Relaxed structures: SeO3

In SeO3, a fraction x of the Se atoms was replaced by W. Every composition used one cell of 16 atoms with 4 of these sites, and the atoms and the lattice relaxed.

WSe3O12 (C2), relaxed in PBEsol (VASP):
{"group": "C2", "cell": {"a": 9.678, "b": 7.981, "c": 4.607, "beta": 118.18}, "sites": [["O", "4c", 0.123, 0.9602, 0.2891], ["O", "4c", 0.1241, 0.7884, 0.792], ["O", "4c", 0.1244, 0.6231, 0.2934], ["O", "4c", 0.1288, 0.1208, 0.7805], ["O", "4c", 0.1333, 0.453, 0.8177], ["O", "4c", 0.1339, 0.3032, 0.2988], ["Se", "2a", 0, 0.788, 0], ["Se", "4c", 0.2437, 0.9585, 0.7453], ["W", "2b", 0, 0.2974, 0.5]]}

WSeO6 (P312), relaxed in r2SCAN (VASP):
{"group": "P312", "cell": {"a": 4.659, "c": 4.327}, "sites": [["O", "6l", 0.3211, 0.0148, 0.2384], ["Se", "1a", 0, 0, 0], ["W", "1f", "2/3", "1/3", 0.5]]}

WSeO6 (P312), relaxed in PBEsol (VASP):
{"group": "P312", "cell": {"a": 4.667, "c": 4.331}, "sites": [["O", "6l", 0.3228, 0.0139, 0.239], ["Se", "1a", 0, 0, 0], ["W", "1f", "2/3", "1/3", 0.5]]}

W3SeO12 (C2), relaxed in PBEsol (VASP):
{"group": "C2", "cell": {"a": 10.082, "b": 8.274, "c": 4.823, "beta": 118.53}, "sites": [["O", "4c", 0.1151, 0.0621, 0.443], ["O", "4c", 0.1201, 0.2004, 0.9341], ["O", "4c", 0.1204, 0.3718, 0.4822], ["O", "4c", 0.1226, 0.8734, 0.9917], ["O", "4c", 0.1253, 0.6884, 0.4435], ["O", "4c", 0.1306, 0.5538, 0.948], ["Se", "2b", 0, 0.2157, 0.5], ["W", "2a", 0, 0.6974, 0], ["W", "4c", 0.2406, 0.0435, 0.2392]]}

WO3 (P6322), relaxed in r2SCAN (VASP):
{"group": "P6_322", "cell": {"a": 4.926, "c": 4.528}, "sites": [["O", "6g", 0, 0.3782, 0], ["W", "2c", "1/3", "2/3", 0.25]]}

WO3 (P6322), relaxed in PBEsol (VASP):
{"group": "P6_322", "cell": {"a": 4.937, "c": 4.524}, "sites": [["O", "6g", 0, 0.3802, 0], ["W", "2c", "1/3", "2/3", 0.25]]}
